Computed properties of Pd3Mn7 (C2/m)

This crystal was built from Pd3Ni7 (C2/m) by replacing Ni by Mn.

Method
Structure relaxed by PBEsol in a DFT program. Also run on that structure: the hybrid HSE06. Relaxed separately: the machine-learned potential PET-OMat-S and r2SCAN.

Computing times, on virtual CPUs of a shared AMD EPYC server
Method | k-points | One run
PBEsol | 9×9×6 | 2.3 min on 2 CPUs
r2SCAN | 9×9×6 | 2 min on 2 CPUs
HSE06 | 9×9×6 | 2.3 min on 16 CPUs
HSE03 | 9×9×6 | 91 s on 16 CPUs
PET-OMat-S | n/a | under 1 s on 1 CPU
PBEsol+DMFT (w2dynamics) | 10×6×10 | not given
One run is the wall time to compute the 10-atom cell from scratch, at fixed geometry with those k-points, plus any analysis of its bands, orbitals and charges, which differs between methods. DMFT's k-points and times are for primitive cells, which can have fewer atoms, and one run covers its bands and all the iterations of its loop.

The formation energy's elemental references include antiferromagnetic fcc Mn. HSE06 tends to make a metal's bands too wide and its moments too large, so a GGA is often nearer to measurement. The density of states is a broadened average over interpolated bands, and can be 20% or more from the value at the Fermi level itself. The spins were started parallel, and another order may lie lower.

Properties
Formation energy (eV/atom): PET-OMat-S gives 0.004
Spin moment per atom (μB): HSE06 gives 2.91, r2SCAN gives 2.94
Volume per atom (Å³): PET-OMat-S gives 14.57
Bulk modulus (GPa): PET-OMat-S gives 94
Density of states at E_F (states/eV per atom): HSE06 gives 0.37, r2SCAN gives 0.58

Dynamical mean-field theory (PBEsol+DMFT in w2dynamics; U = 6 eV and J = 0.76 eV on Mn d; U = 5.1 eV and J = 0.7 eV on Pd d) describes the paramagnet at 600 K. Such results depend on U and J. The paramagnet is a bad metal, in which d electrons of Mn scatter too strongly to form quasiparticles, so it has no mass enhancement. It has unscreened d moments of up to 3.4 μB.

Stability
At 0 K, PET-OMat-S finds no imaginary vibration in a supercell of 80 atoms. In PBEsol it is unstable against its elements.

Structure
The crystal is monoclinic (C2/m). Its primitive cell in extended XYZ format, in Å:
10
Lattice="6.7348 -1.8536 -0.0331 6.7348 1.8536 -0.0331 -1.0996 0 5.1337" pbc="T T T"
Mn 0 0 0
Mn 2.024 0 3.062
Mn 10.346 0 2.005
Mn 4.579 0 3.496
Mn 7.791 0 1.571
Mn 5.314 0 0.911
Mn 7.055 0 4.157
Pd -0.55 0 2.567
Pd 2.535 0 0.518
Pd 9.835 0 4.549